Relaxed structures: Ta2Al3

Films of Ta2Al3 with (100) faces were cut to different thicknesses. Each has the bulk's composition, and bare surfaces. The in-plane lattice was held at the bulk's, and all atoms relaxed.

Ta2Al3 (Fdd2), relaxed in r2SCAN:
{"group": "Fdd2", "cell": {"a": 9.144, "b": 13.197, "c": 5.306}, "sites": [["Al", "8a", 0, 0, 0.1191], ["Al", "16b", 0.0647, 0.1127, 0.5129], ["Ta", "16b", 0.0627, 0.1953, 0.9996]]}

Ta2Al3 (Fdd2), relaxed in PBEsol:
{"group": "Fdd2", "cell": {"a": 9.132, "b": 13.157, "c": 5.293}, "sites": [["Al", "8a", 0, 0, 0.1156], ["Al", "16b", 0.0639, 0.1122, 0.5143], ["Ta", "16b", 0.0613, 0.1953, 0.0001]]}

The (100) surface of Ta2Al3 (Fdd2), 4.6 Å film, relaxed in r2SCAN:
10
Lattice="5.3061 0 0 -2.6531 6.5992 0 0 0 16.4495" pbc="T T F"
Al -1.173 3.3 6.518
Al 1.256 1.931 6.875
Al 1.703 4.668 6.875
Ta 4.045 0.712 7.454
Ta -1.086 5.887 7.454
Ta 2.894 2.587 8.995
Ta 0.065 4.012 8.995
Al 0.377 1.368 9.575
Al 2.582 5.231 9.575
Al 2.806 0 9.931

The (100) surface of Ta2Al3 (Fdd2), 4.6 Å film, relaxed in PBEsol:
10
Lattice="5.2928 0 0 -2.6464 6.5784 0 0 0 16.4495" pbc="T T F"
Al -1.17 3.289 6.515
Al 1.261 1.921 6.861
Al 1.691 4.657 6.862
Ta 4.034 0.709 7.469
Ta -1.083 5.869 7.47
Ta 2.887 2.58 8.98
Ta 0.065 3.998 8.981
Al 0.368 1.368 9.587
Al 2.584 5.21 9.589
Al 2.8 0 9.935

The (100) surface of Ta2Al3 (Fdd2), 6.8 Å film, relaxed in r2SCAN:
15
Lattice="5.3061 0 0 -2.6531 6.5992 0 0 0 18.7326" pbc="T T F"
Al 1.203 1.735 6.342
Ta 3.816 0.774 6.778
Al -0.898 3.517 6.825
Al 1.477 4.709 7.479
Ta -1.177 6.055 7.897
Al 0.117 1.781 8.725
Ta 2.721 2.451 8.706
Al 3.697 0 9.366
Ta 0.068 4.148 10.026
Al 2.77 4.818 10.008
Ta 1.476 0.545 10.836
Al 4.131 1.89 11.253
Al 1.755 3.083 11.908
Ta 1.162 5.825 11.955
Al -1.45 4.864 12.391

The (100) surface of Ta2Al3 (Fdd2), 6.8 Å film, relaxed in PBEsol:
15
Lattice="5.2928 0 0 -2.6464 6.5784 0 0 0 18.7326" pbc="T T F"
Al 1.204 1.731 6.344
Ta 3.807 0.771 6.793
Al -0.934 3.517 6.806
Al 1.479 4.681 7.477
Ta -1.16 6.047 7.903
Al 0.123 1.784 8.727
Ta 2.718 2.436 8.711
Al 3.696 0 9.366
Ta 0.072 4.142 10.022
Al 2.77 4.794 10.006
Ta 1.487 0.532 10.829
Al 4.125 1.897 11.256
Al 1.712 3.062 11.926
Ta 1.16 5.808 11.94
Al -1.443 4.848 12.389

The (100) surface of Ta2Al3 (Fdd2), 9.1 Å film, relaxed in r2SCAN:
20
Lattice="5.3061 0 0 -2.6531 6.5992 0 0 0 21.0156" pbc="T T F"
Al 1.192 1.771 6.302
Ta 3.735 0.739 6.768
Al -1 3.475 6.808
Al 1.434 4.67 7.48
Ta -1.201 6.068 7.809
Al 0.054 1.704 8.679
Ta 2.675 2.411 8.804
Al 0.921 6.485 9.37
Al 2.874 4.972 9.919
Ta 0.132 4 10.11
Ta 1.458 0.701 10.905
Al 4.2 1.672 11.097
Al 2.248 3.185 11.646
Ta 1.349 5.711 12.212
Al -1.273 5.004 12.337
Ta 0.125 2.769 13.207
Al 2.761 1.37 13.536
Al 0.326 0.175 14.207
Ta 2.408 4.039 14.247
Al -0.134 5.071 14.713

The (100) surface of Ta2Al3 (Fdd2), 9.1 Å film, relaxed in PBEsol:
20
Lattice="5.2928 0 0 -2.6464 6.5784 0 0 0 21.0156" pbc="T T F"
Al 1.186 1.769 6.303
Ta 3.724 0.736 6.785
Al -1.032 3.473 6.804
Al 1.433 4.645 7.48
Ta -1.19 6.064 7.811
Al 0.056 1.702 8.684
Ta 2.668 2.396 8.812
Al 0.917 6.458 9.376
Al 2.881 4.954 9.911
Ta 0.144 3.985 10.114
Ta 1.468 0.695 10.902
Al 4.205 1.665 11.105
Al 2.241 3.169 11.64
Ta 1.345 5.685 12.203
Al -1.267 4.991 12.332
Ta 0.134 2.774 13.204
Al 2.757 1.356 13.536
Al 0.291 0.184 14.212
Ta 2.4 4.025 14.231
Al -0.137 5.058 14.713
